Relaxed structures: In6Se3S2

One point defect at a time was put into In6Se3S2: In vacancy (next to 3 S); S interstitial. The perfect cell has 33 atoms. Its lattice was held, and the atoms relaxed.

A neutral In vacancy (next to 3 S) in In6Se3S2 (C2/m), 33-atom cell, relaxed in r2SCAN:
32
Lattice="-6.0171 -3.474 0 -6.0171 3.474 0 2.0057 -1.158 -20.3641" pbc="T T T"
Se -2.004 -1.23 -20.283
Se -5.954 -1.123 -20.283
Se 1.948 -1.125 -20.278
In -2.005 1.158 -18.562
In -4.01 -2.318 -18.528
In -6.015 1.157 -18.528
Se -8.015 0 -17.098
Se -4.007 -0.007 -17.098
Se -0.007 0.004 -17.1
In -6.018 -1.153 -14.623
In -2.01 -1.16 -14.623
In -4.018 2.32 -14.647
S -4.013 -2.37 -12.73
S -5.971 1.187 -12.73
S -2.056 1.187 -12.739
In -4.013 -0.074 -11.244
In -7.959 0.038 -11.244
In -0.075 0.043 -11.249
In -6.018 -1.159 -9.115
In -2.005 -1.157 -9.115
S -4.011 -2.055 -7.676
S -6.243 1.027 -7.676
S -1.779 1.027 -7.67
In -8.2 -0.101 -5.979
In 0.181 -0.104 -5.979
In -4.013 0.204 -5.979
Se -6.016 -1.16 -3.191
Se -2.003 -1.158 -3.191
Se -4.01 2.315 -2.987
In -4.009 -2.26 -1.772
In -6.064 1.128 -1.772
In -1.956 1.129 -1.768

A neutral In vacancy (next to 3 S) in In6Se3S2 (C2/m), 33-atom cell, relaxed in PBEsol:
32
Lattice="-5.9851 -3.4554 0 -5.9852 3.4556 0 1.9952 -1.1519 -19.5604" pbc="T T T"
In -3.989 -2.302 -17.9
In -5.986 1.15 -17.9
In -1.999 1.154 -17.914
Se -7.979 -0.004 -16.412
Se -3.986 0.001 -16.412
Se -0.009 0.005 -16.421
In -1.998 -1.153 -14.079
In -5.986 -1.149 -14.079
In -3.999 2.309 -14.126
S -2.014 1.163 -12.157
S -3.986 -2.325 -12.138
S -5.964 1.159 -12.138
In -7.949 0.013 -10.685
In -3.986 -0.033 -10.685
In -0.037 0.021 -10.69
In -5.98 -1.152 -8.543
In -1.992 -1.156 -8.543
S -3.996 -2.2 -6.915
S -6.078 1.106 -6.915
S -1.895 1.094 -6.916
In -8.004 -0.014 -5.428
In -3.99 0.027 -5.428
In 0.028 -0.016 -5.427
Se -5.986 -1.155 -3.52
Se -1.993 -1.149 -3.521
Se -3.994 2.306 -3.502
In -3.989 -2.298 -1.889
In -5.989 1.148 -1.889
In -1.992 1.15 -1.885
Se -7.973 0.005 -0.205
Se -3.991 -0.009 -0.205
Se -0.003 0.002 -0.205

A neutral S interstitial in In6Se3S2 (C2/m), 33-atom cell, relaxed in r2SCAN:
34
Lattice="-6.0171 -3.474 0 -6.0171 3.474 0 2.0057 -1.158 -20.3641" pbc="T T T"
In -3.799 -2.407 -18.992
In -1.809 1.038 -18.992
In -5.816 1.055 -18.949
Se -5.775 -3.548 -17.672
Se -7.826 -0.154 -17.672
Se -3.806 -0.106 -17.637
S -1.378 -1.508 -15.04
In 1.135 -0.805 -14.64
In -6.748 -0.562 -14.64
In -3.496 -0.285 -14.401
S -3.956 -2.291 -12.198
S -1.989 1.116 -12.198
S -5.876 1.089 -12.094
In -5.971 -3.479 -10.934
In -7.984 -0.018 -10.934
In -3.926 -0.037 -10.791
In -9.938 -1.164 -8.809
In -5.956 -1.215 -8.809
In -1.887 -1.214 -8.798
S -3.897 -2.449 -7.164
S -7.839 -2.33 -7.164
S -5.979 1.148 -7.171
In -5.889 -3.537 -5.583
In -7.893 -0.06 -5.583
In -3.889 -0.058 -5.615
Se -9.869 -1.216 -3.693
Se -5.876 -1.248 -3.693
Se -1.84 -1.241 -3.696
In -7.852 -2.4 -2.121
In -3.842 -2.403 -2.121
In -5.85 1.074 -2.136
Se -7.83 -0.079 -0.494
Se -3.838 -0.088 -0.467
Se -5.841 3.365 -0.494

A neutral S interstitial in In6Se3S2 (C2/m), 33-atom cell, relaxed in PBEsol:
34
Lattice="-5.9851 -3.4554 0 -5.9852 3.4556 0 1.9952 -1.1519 -19.5604" pbc="T T T"
In -7.802 -2.39 -18.178
In -3.815 -2.396 -18.178
In -5.843 1.082 -18.105
Se -5.774 -3.492 -16.811
Se -7.832 -0.146 -16.811
Se -3.81 -0.092 -16.835
S -1.32 -1.529 -14.467
In 1.239 -0.868 -14.042
In -6.598 -0.62 -14.042
In -3.447 -0.301 -13.893
S -7.929 -2.32 -11.854
S -3.939 -2.321 -11.854
S -5.824 1.071 -11.691
In -5.94 -3.459 -10.547
In -7.944 -0.019 -10.547
In -3.875 -0.054 -10.422
In -9.882 -1.17 -8.5
In -5.912 -1.204 -8.501
In -1.874 -1.21 -8.491
S -3.872 -2.383 -6.904
S -7.842 -2.347 -6.904
S -5.902 1.117 -6.904
In -5.861 -3.516 -5.376
In -7.855 -0.059 -5.376
In -3.869 -0.057 -5.389
Se -9.834 -1.212 -3.601
Se -5.852 -1.226 -3.601
Se -1.855 -1.22 -3.605
In -7.83 -2.374 -2.01
In -3.843 -2.38 -2.01
In -5.841 1.081 -2.022
Se -7.815 -0.06 -0.422
Se -3.835 -0.077 -0.396
Se -5.84 3.362 -0.422
